Relaxed structures: PNF2

In PNF2, one P atom in 8 was replaced by As or Sb. All runs used one cell of 32 atoms, in which the atoms and the lattice relaxed.

PNF2 (Cmc21), relaxed in BEEF-vdW (VASP):
{"group": "Cmc2_1", "cell": {"a": 8.685, "b": 5.353, "c": 4.977}, "sites": [["F", "8b", 0.1367, 0.3198, 0.5654], ["N", "4a", 0, 0.0913, 0.1916], ["P", "4a", 0, 0.1385, 0.5005]]}

PNF2 (Cmc21), relaxed in r2SCAN+D4 (our DFT code):
{"group": "Cmc2_1", "cell": {"a": 8.436, "b": 5.189, "c": 4.92}, "sites": [["F", "8b", 0.1388, 0.3254, 0.5678], ["N", "4a", 0, 0.0973, 0.1875], ["P", "4a", 0, 0.1427, 0.4997]]}

PNF2 (Cmc21), relaxed in LDA (CP2K):
{"group": "Cmc2_1", "cell": {"a": 8.175, "b": 5.036, "c": 4.927}, "sites": [["F", "8b", 0.1437, 0.336, 0.5667], ["N", "4a", 0, 0.0989, 0.1891], ["P", "4a", 0, 0.1466, 0.5003]]}

As substituting for P in PNF2 (Cmc21), 1 in 8, relaxed in HSE06+D3 (VASP):
32
Lattice="0 5.3048 4.9802 0 -5.3114 4.9873 8.5756 0 0" pbc="T T T"
N 0 0.465 1.479
F 3.118 0.869 2.111
F 5.457 0.869 2.111
F 1.169 -1.688 2.155
F 7.407 -1.688 2.155
P 0 -0.729 2.453
P 4.288 1.802 2.478
N 0 -0.441 3.97
N 4.288 1.944 4.031
N 4.288 -3.112 4.093
F 3.019 4.402 4.546
F 5.557 4.402 4.546
F 1.168 1.712 4.646
F 7.407 1.712 4.646
F 1.168 -3.593 4.656
F 7.407 -3.593 4.656
F 3.117 -0.966 4.79
F 5.458 -0.966 4.79
P 0 0.751 4.946
P 0 -4.554 4.95
As 4.288 3.349 4.966
P 4.288 -1.923 5.076
N 0 0.465 6.462
N 4.288 -2.238 6.592
N 4.288 3.225 6.653
F 1.168 -1.688 7.136
F 7.407 -1.688 7.136
F 3.12 1.006 7.205
F 5.455 1.006 7.205
P 0 -0.729 7.437
P 4.288 1.952 7.548
N 0 -0.439 8.952

As substituting for P in PNF2 (Cmc21), 1 in 8, relaxed in rVV10 (our DFT code):
32
Lattice="0 5.2478 4.9675 0 -5.2628 4.9836 8.4988 0 0" pbc="T T T"
N 0 0.518 1.523
F 1.19 -1.713 2.118
F 7.309 -1.713 2.118
F 3.058 0.839 2.082
F 5.441 0.839 2.082
P 0 -0.742 2.454
P 4.249 1.783 2.481
N 0 -0.511 4.008
N 4.249 -3.152 4.134
N 4.249 1.878 4.068
F 2.953 4.417 4.532
F 5.546 4.417 4.532
F 1.189 -3.534 4.621
F 7.31 -3.534 4.621
F 1.19 1.717 4.609
F 7.309 1.717 4.609
F 3.057 -0.927 4.747
F 5.442 -0.927 4.747
P 0 0.744 4.945
P 0 -4.507 4.953
As 4.249 3.345 4.976
P 4.249 -1.895 5.073
N 0 0.51 6.498
N 4.249 -2.154 6.626
N 4.249 3.248 6.701
F 1.189 -1.719 7.093
F 7.309 -1.719 7.093
F 3.061 0.949 7.16
F 5.438 0.949 7.16
P 0 -0.749 7.432
P 4.249 1.904 7.542
N 0 -0.514 8.984

As substituting for P in PNF2 (Cmc21), 1 in 8, relaxed in r2SCAN+D3(BJ) (our DFT code):
32
Lattice="0 5.2196 4.9226 0 -5.2325 4.9365 8.467 0 0" pbc="T T T"
N 0 0.509 1.506
F 1.17 -1.685 2.102
F 7.297 -1.685 2.102
F 3.062 0.857 2.067
F 5.405 0.857 2.067
P 0 -0.734 2.433
P 4.233 1.782 2.459
N 0 -0.496 3.969
N 4.233 1.893 4.023
N 4.233 -3.129 4.091
F 2.967 4.365 4.501
F 5.5 4.365 4.501
F 1.17 -3.529 4.578
F 7.297 -3.529 4.578
F 1.17 1.696 4.57
F 7.297 1.696 4.57
F 3.061 -0.939 4.695
F 5.406 -0.939 4.695
P 0 -4.481 4.907
P 0 0.744 4.901
As 4.233 3.32 4.932
P 4.233 -1.885 5.02
N 0 0.503 6.436
N 4.233 -2.144 6.557
N 4.233 3.207 6.623
F 1.17 -1.69 7.029
F 7.297 -1.69 7.029
F 3.064 0.955 7.099
F 5.403 0.955 7.099
P 0 -0.741 7.364
P 4.233 1.892 7.472
N 0 -0.501 8.898

As substituting for P in PNF2 (Cmc21), 1 in 8, relaxed in BEEF-vdW (VASP):
32
Lattice="0 5.4011 4.9803 0 -5.417 4.9972 8.7419 0 0" pbc="T T T"
N 0 0.484 1.504
F 1.187 -1.717 2.139
F 7.555 -1.717 2.139
F 3.183 0.908 2.098
F 5.559 0.908 2.098
P 0 -0.744 2.457
P 4.371 1.854 2.484
N 0 -0.489 3.995
N 4.371 -3.192 4.122
N 4.371 1.963 4.059
F 3.072 4.493 4.539
F 5.67 4.493 4.539
F 1.187 1.709 4.633
F 7.555 1.709 4.633
F 1.186 -3.692 4.652
F 7.555 -3.692 4.652
F 3.182 -1.001 4.788
F 5.56 -1.001 4.788
P 0 -4.667 4.965
P 0 0.735 4.953
As 4.371 3.417 4.977
P 4.371 -1.973 5.09
N 0 0.479 6.489
N 4.371 -2.263 6.625
N 4.371 3.322 6.7
F 1.186 -1.72 7.127
F 7.556 -1.72 7.127
F 3.185 1.045 7.189
F 5.557 1.045 7.189
P 0 -0.747 7.448
P 4.371 2.003 7.557
N 0 -0.486 8.982

As substituting for P in PNF2 (Cmc21), 1 in 8, relaxed in r2SCAN+D4 (our DFT code):
32
Lattice="0 5.228 4.922 0 -5.2419 4.9369 8.4804 0 0" pbc="T T T"
N 0 0.509 1.508
F 1.17 -1.685 2.102
F 7.31 -1.685 2.102
F 3.069 0.861 2.065
F 5.412 0.861 2.065
P 0 -0.735 2.434
P 4.24 1.786 2.457
N 0 -0.498 3.97
N 4.24 1.896 4.021
N 4.24 -3.132 4.09
F 2.974 4.369 4.498
F 5.507 4.369 4.498
F 1.17 -3.539 4.581
F 7.31 -3.539 4.581
F 1.17 1.693 4.57
F 7.31 1.693 4.57
F 3.068 -0.943 4.696
F 5.413 -0.943 4.696
P 0 -4.49 4.909
P 0 0.742 4.902
As 4.24 3.324 4.93
P 4.24 -1.889 5.02
N 0 0.501 6.436
N 4.24 -2.149 6.556
N 4.24 3.211 6.621
F 1.17 -1.691 7.031
F 7.31 -1.691 7.031
F 3.071 0.96 7.098
F 5.41 0.96 7.098
P 0 -0.742 7.366
P 4.24 1.897 7.47
N 0 -0.501 8.899

As substituting for P in PNF2 (Cmc21), 1 in 8, relaxed in LDA (CP2K):
32
Lattice="0 5.0703 4.9194 0 -5.0851 4.9355 8.2238 0 0" pbc="T T T"
N 0 0.507 1.499
F 1.173 -1.689 2.097
F 7.05 -1.689 2.097
F 2.936 0.78 2.073
F 5.287 0.78 2.073
P 0 -0.733 2.424
P 4.112 1.708 2.461
N 0 -0.497 3.958
N 4.112 1.81 4.026
N 4.112 -3.047 4.088
F 2.839 4.292 4.498
F 5.384 4.292 4.498
F 1.173 -3.372 4.58
F 7.051 -3.372 4.58
F 1.173 1.695 4.563
F 7.051 1.695 4.563
F 2.935 -0.861 4.706
F 5.289 -0.861 4.706
P 0 -4.33 4.902
P 0 0.738 4.89
As 4.112 3.235 4.931
P 4.112 -1.813 5.023
N 0 0.496 6.423
N 4.112 -2.075 6.558
N 4.112 3.129 6.619
F 1.173 -1.695 7.029
F 7.05 -1.695 7.029
F 2.939 0.875 7.102
F 5.284 0.875 7.102
P 0 -0.74 7.356
P 4.112 1.818 7.468
N 0 -0.492 8.887

Sb substituting for P in PNF2 (Cmc21), 1 in 8, relaxed in HSE06+D3 (VASP) (doubtful: two programs disagree under rVV10):
32
Lattice="0 5.3523 5.0191 0 -5.4091 5.0794 8.6288 0 0" pbc="T T T"
N 0 0.461 1.428
F 3.146 0.813 1.996
F 5.483 0.813 1.996
F 1.168 -1.673 2.156
F 7.461 -1.673 2.156
P 0 -0.705 2.432
P 4.314 1.711 2.455
N 0 -0.395 3.944
N 4.314 1.731 4.014
N 4.314 -3.2 4.273
F 2.924 4.486 4.541
F 5.705 4.486 4.541
F 1.167 -3.639 4.738
F 7.462 -3.639 4.738
F 1.168 1.725 4.701
F 7.46 1.725 4.701
P 0 -4.61 5.001
F 3.143 -1.05 4.98
F 5.485 -1.05 4.98
P 0 0.751 4.97
Sb 4.314 3.327 5.017
P 4.314 -2.01 5.255
N 0 0.422 6.475
N 4.314 -2.348 6.771
N 4.314 3.245 6.901
F 1.168 -1.702 7.217
F 7.461 -1.702 7.217
F 3.148 1.001 7.396
F 5.481 1.001 7.396
P 0 -0.736 7.493
P 4.314 1.947 7.759
N 0 -0.405 8.996

Sb substituting for P in PNF2 (Cmc21), 1 in 8, relaxed in rVV10 (our DFT code) (doubtful: two programs disagree under rVV10):
32
Lattice="0 5.2767 5.0018 0 -5.347 5.0772 8.5357 0 0" pbc="T T T"
N 0 0.525 1.474
N 4.268 -2.026 1.956
F 3.076 0.767 1.987
F 5.459 0.767 1.987
F 1.189 -1.694 2.104
F 7.347 -1.694 2.104
P 0 -0.716 2.426
P 4.268 1.678 2.47
N 0 -0.476 3.98
N 4.268 1.665 4.057
N 4.268 -3.244 4.314
F 2.851 4.506 4.528
F 5.684 4.506 4.528
F 1.187 -3.562 4.699
F 7.348 -3.562 4.699
F 1.19 1.728 4.652
F 7.346 1.728 4.652
F 3.075 -1.017 4.94
F 5.461 -1.017 4.94
P 0 -4.546 5.003
P 0 0.742 4.963
Sb 4.268 3.328 5.031
P 4.268 -1.986 5.254
N 0 0.476 6.508
N 4.268 -2.277 6.806
F 1.189 -1.732 7.163
F 7.347 -1.732 7.163
F 3.081 0.925 7.342
F 5.455 0.925 7.342
P 0 -0.755 7.481
P 4.268 1.879 7.75
N 0 -0.489 9.025

Sb substituting for P in PNF2 (Cmc21), 1 in 8, relaxed in r2SCAN+D3(BJ) (our DFT code) (doubtful: two programs disagree under rVV10):
32
Lattice="0 5.2455 4.9571 0 -5.3171 5.0337 8.5055 0 0" pbc="T T T"
N 0 0.51 1.453
F 3.081 0.79 1.97
F 5.424 0.79 1.97
F 1.17 -1.67 2.09
F 7.336 -1.67 2.09
P 0 -0.712 2.405
P 4.253 1.681 2.446
N 0 -0.46 3.939
N 4.253 1.68 4.012
N 4.253 -3.22 4.275
F 2.865 4.454 4.501
F 5.641 4.454 4.501
F 1.17 1.704 4.617
F 7.335 1.704 4.617
F 1.169 -3.562 4.658
F 7.337 -3.562 4.658
F 3.079 -1.026 4.892
F 5.426 -1.026 4.892
P 0 0.738 4.921
P 0 -4.525 4.958
Sb 4.253 3.3 4.989
P 4.253 -1.974 5.205
N 0 0.46 6.446
N 4.253 -2.261 6.741
N 4.253 3.207 6.879
F 1.17 -1.71 7.101
F 7.336 -1.71 7.101
F 3.085 0.93 7.289
F 5.421 0.93 7.289
P 0 -0.754 7.414
P 4.253 1.866 7.684
N 0 -0.482 8.94

Sb substituting for P in PNF2 (Cmc21), 1 in 8, relaxed in BEEF-vdW (VASP):
32
Lattice="0 5.4385 5.0212 0 -5.5007 5.0864 8.7865 0 0" pbc="T T T"
N 0 0.5 1.461
F 3.205 0.829 1.993
F 5.581 0.829 1.993
F 1.187 -1.684 2.141
F 7.6 -1.684 2.141
P 0 -0.703 2.441
P 4.393 1.742 2.465
N 0 -0.431 3.977
N 4.393 1.737 4.042
N 4.393 -3.291 4.291
F 2.981 4.563 4.532
F 5.806 4.563 4.532
F 1.185 -3.708 4.735
F 7.601 -3.708 4.735
F 1.187 1.74 4.688
F 7.6 1.74 4.688
P 0 -4.694 5.018
F 3.204 -1.098 4.969
F 5.583 -1.098 4.969
P 0 0.753 4.981
Sb 4.393 3.388 5.025
P 4.393 -2.072 5.26
N 0 0.462 6.509
N 4.393 -2.391 6.793
N 4.393 3.323 6.947
F 1.186 -1.713 7.208
F 7.601 -1.713 7.208
F 3.209 1.019 7.37
F 5.578 1.019 7.37
P 0 -0.733 7.507
P 4.393 1.977 7.76
N 0 -0.437 9.033

Sb substituting for P in PNF2 (Cmc21), 1 in 8, relaxed in r2SCAN+D4 (our DFT code):
32
Lattice="0 5.2556 4.956 0 -5.3301 5.0355 8.5207 0 0" pbc="T T T"
N 0 0.517 1.462
F 3.089 0.787 1.959
F 5.431 0.787 1.959
F 1.17 -1.663 2.098
F 7.351 -1.663 2.098
P 0 -0.705 2.414
P 4.26 1.679 2.435
N 0 -0.454 3.948
N 4.26 1.676 4.001
N 4.26 -3.229 4.267
F 2.873 4.451 4.491
F 5.648 4.451 4.491
F 1.17 1.709 4.628
F 7.351 1.709 4.628
F 1.169 -3.57 4.668
F 7.352 -3.57 4.668
F 3.087 -1.037 4.888
F 5.434 -1.037 4.888
P 0 0.743 4.931
P 0 -4.533 4.968
Sb 4.26 3.297 4.978
P 4.26 -1.986 5.199
N 0 0.464 6.456
N 4.26 -2.276 6.734
N 4.26 3.204 6.867
F 1.17 -1.706 7.109
F 7.351 -1.706 7.109
F 3.092 0.929 7.282
F 5.428 0.929 7.282
P 0 -0.75 7.423
P 4.26 1.865 7.675
N 0 -0.48 8.949

Sb substituting for P in PNF2 (Cmc21), 1 in 8, relaxed in LDA (CP2K):
32
Lattice="0 5.0974 4.9416 0 -5.1946 5.0469 8.2614 0 0" pbc="T T T"
N 0 0.509 1.45
F 2.957 0.71 1.955
F 5.305 0.71 1.955
F 1.173 -1.675 2.084
F 7.089 -1.675 2.084
P 0 -0.712 2.396
P 4.131 1.604 2.433
N 0 -0.464 3.93
N 4.131 1.58 4.002
N 4.131 -3.167 4.283
F 2.734 4.375 4.496
F 5.528 4.375 4.496
F 1.172 1.704 4.609
F 7.089 1.704 4.609
F 1.172 -3.416 4.688
F 7.09 -3.416 4.688
F 2.953 -0.977 4.909
F 5.309 -0.977 4.909
P 0 0.73 4.91
P 0 -4.387 4.973
Sb 4.131 3.197 4.985
P 4.131 -1.928 5.215
N 0 0.454 6.434
N 4.131 -2.216 6.75
N 4.131 3.099 6.876
F 1.173 -1.715 7.096
F 7.088 -1.715 7.096
F 2.96 0.816 7.291
F 5.301 0.816 7.291
P 0 -0.754 7.405
P 4.131 1.758 7.68
N 0 -0.477 8.927
